Relaxed structures: ZrTiV2N4

Biaxial strain was applied to ZrTiV2N4 in the (001) plane. Positive strain is tensile. Indices refer to the conventional cell of the ordered crystal (P2/m). The atoms and the rest of the lattice relaxed, so that the only stress is the imposed one.

ZrTiV2N4 (P2/m), unstable to distortion according to a learned potential, relaxed in PBE (VASP) (doubtful):
{"group": "P2/m", "cell": {"a": 5.198, "b": 3.045, "c": 5.271, "beta": 109.72}, "sites": [["N", "2m", 0.2415, 0, 0.2568], ["N", "2n", 0.2353, 0.5, 0.7354], ["Ti", "1h", 0.5, 0.5, 0.5], ["V", "1b", 0, 0.5, 0], ["V", "1c", 0, 0, 0.5], ["Zr", "1d", 0.5, 0, 0]]}

ZrTiV2N4 (P2/m), unstable to distortion according to a learned potential, relaxed in LDA (SIESTA) (doubtful):
{"group": "P2/m", "cell": {"a": 5.121, "b": 2.995, "c": 5.187, "beta": 109.68}, "sites": [["N", "2m", 0.2399, 0, 0.2565], ["N", "2n", 0.233, 0.5, 0.7342], ["Ti", "1h", 0.5, 0.5, 0.5], ["V", "1b", 0, 0.5, 0], ["V", "1c", 0, 0, 0.5], ["Zr", "1d", 0.5, 0, 0]]}

ZrTiV2N4 (P2/m), -2.4% biaxial strain in the (001) plane, relaxed in r2SCAN (VASP) (doubtful):
{"group": "P2/m", "cell": {"a": 5.055, "b": 2.966, "c": 5.343, "beta": 109.03}, "sites": [["N", "2m", 0.2428, 0, 0.2585], ["N", "2n", 0.2357, 0.5, 0.7335], ["Ti", "1h", 0.5, 0.5, 0.5], ["V", "1b", 0, 0.5, 0], ["V", "1c", 0, 0, 0.5], ["Zr", "1d", 0.5, 0, 0]]}

ZrTiV2N4 (P2/m), -2.4% biaxial strain in the (001) plane, relaxed in PBE (VASP) (doubtful):
{"group": "P2/m", "cell": {"a": 5.073, "b": 2.972, "c": 5.354, "beta": 108.99}, "sites": [["N", "2m", 0.2419, 0, 0.2576], ["N", "2n", 0.2347, 0.5, 0.7339], ["Ti", "1h", 0.5, 0.5, 0.5], ["V", "1b", 0, 0.5, 0], ["V", "1c", 0, 0, 0.5], ["Zr", "1d", 0.5, 0, 0]]}

ZrTiV2N4 (P2/m), -1.2% biaxial strain in the (001) plane, relaxed in r2SCAN (VASP) (doubtful):
{"group": "P2/m", "cell": {"a": 5.117, "b": 3.003, "c": 5.302, "beta": 109.39}, "sites": [["N", "2m", 0.2428, 0, 0.258], ["N", "2n", 0.2362, 0.5, 0.7344], ["Ti", "1h", 0.5, 0.5, 0.5], ["V", "1b", 0, 0.5, 0], ["V", "1c", 0, 0, 0.5], ["Zr", "1d", 0.5, 0, 0]]}

ZrTiV2N4 (P2/m), -1.2% biaxial strain in the (001) plane, relaxed in PBE (VASP) (doubtful):
{"group": "P2/m", "cell": {"a": 5.136, "b": 3.009, "c": 5.312, "beta": 109.35}, "sites": [["N", "2m", 0.2417, 0, 0.2572], ["N", "2n", 0.2351, 0.5, 0.7347], ["Ti", "1h", 0.5, 0.5, 0.5], ["V", "1b", 0, 0.5, 0], ["V", "1c", 0, 0, 0.5], ["Zr", "1d", 0.5, 0, 0]]}

ZrTiV2N4 (P2/m), +1.2% biaxial strain in the (001) plane, relaxed in r2SCAN (VASP) (doubtful):
{"group": "P2/m", "cell": {"a": 5.225, "b": 3.076, "c": 5.241, "beta": 110.11}, "sites": [["N", "2m", 0.2572, 0, 0.2424], ["N", "2n", 0.2638, 0.5, 0.7632], ["Ti", "1h", 0.5, 0.5, 0.5], ["V", "1b", 0, 0.5, 0], ["V", "1d", 0.5, 0, 0], ["Zr", "1c", 0, 0, 0.5]]}

ZrTiV2N4 (P2/m), +1.2% biaxial strain in the (001) plane, relaxed in PBE (VASP) (doubtful):
{"group": "P2/m", "cell": {"a": 5.233, "b": 3.082, "c": 5.261, "beta": 110.09}, "sites": [["N", "2m", 0.2564, 0, 0.2414], ["N", "2n", 0.2638, 0.5, 0.7644], ["Ti", "1h", 0.5, 0.5, 0.5], ["V", "1b", 0, 0.5, 0], ["V", "1d", 0.5, 0, 0], ["Zr", "1c", 0, 0, 0.5]]}

ZrTiV2N4 (P2/m), +2.4% biaxial strain in the (001) plane, relaxed in r2SCAN (VASP) (doubtful):
{"group": "P2/m", "cell": {"a": 5.19, "b": 3.112, "c": 5.304, "beta": 110.47}, "sites": [["N", "2m", 0.2568, 0, 0.2424], ["N", "2n", 0.263, 0.5, 0.7629], ["Ti", "1h", 0.5, 0.5, 0.5], ["V", "1b", 0, 0.5, 0], ["V", "1d", 0.5, 0, 0], ["Zr", "1c", 0, 0, 0.5]]}

ZrTiV2N4 (P2/m), +2.4% biaxial strain in the (001) plane, relaxed in PBE (VASP) (doubtful):
{"group": "P2/m", "cell": {"a": 5.197, "b": 3.119, "c": 5.323, "beta": 110.47}, "sites": [["N", "2m", 0.2561, 0, 0.2414], ["N", "2n", 0.2631, 0.5, 0.7642], ["Ti", "1h", 0.5, 0.5, 0.5], ["V", "1b", 0, 0.5, 0], ["V", "1d", 0.5, 0, 0], ["Zr", "1c", 0, 0, 0.5]]}

ZrTiV2N4 (P2/m), +2.4% biaxial strain in the (001) plane, relaxed in LDA (SIESTA) (doubtful):
{"group": "P2/m", "cell": {"a": 5.107, "b": 3.067, "c": 5.244, "beta": 110.46}, "sites": [["N", "2m", 0.2558, 0, 0.2395], ["N", "2n", 0.2645, 0.5, 0.7667], ["Ti", "1h", 0.5, 0.5, 0.5], ["V", "1b", 0, 0.5, 0], ["V", "1d", 0.5, 0, 0], ["Zr", "1c", 0, 0, 0.5]]}

ZrTiV2N4 (P2/m), +2.4% biaxial strain in the (001) plane, other dimensions held, relaxed in r2SCAN (VASP) (doubtful):
{"group": "P2/m", "cell": {"a": 5.277, "b": 3.112, "c": 5.304, "beta": 110.19}, "sites": [["N", "2m", 0.2571, 0, 0.2433], ["N", "2n", 0.263, 0.5, 0.7619], ["Ti", "1h", 0.5, 0.5, 0.5], ["V", "1b", 0, 0.5, 0], ["V", "1d", 0.5, 0, 0], ["Zr", "1c", 0, 0, 0.5]]}

ZrTiV2N4 (P2/m), +2.4% biaxial strain in the (001) plane, other dimensions held, relaxed in PBE (VASP) (doubtful):
{"group": "P2/m", "cell": {"a": 5.285, "b": 3.119, "c": 5.323, "beta": 110.15}, "sites": [["N", "2m", 0.2563, 0, 0.2422], ["N", "2n", 0.2631, 0.5, 0.7633], ["Ti", "1h", 0.5, 0.5, 0.5], ["V", "1b", 0, 0.5, 0], ["V", "1d", 0.5, 0, 0], ["Zr", "1c", 0, 0, 0.5]]}
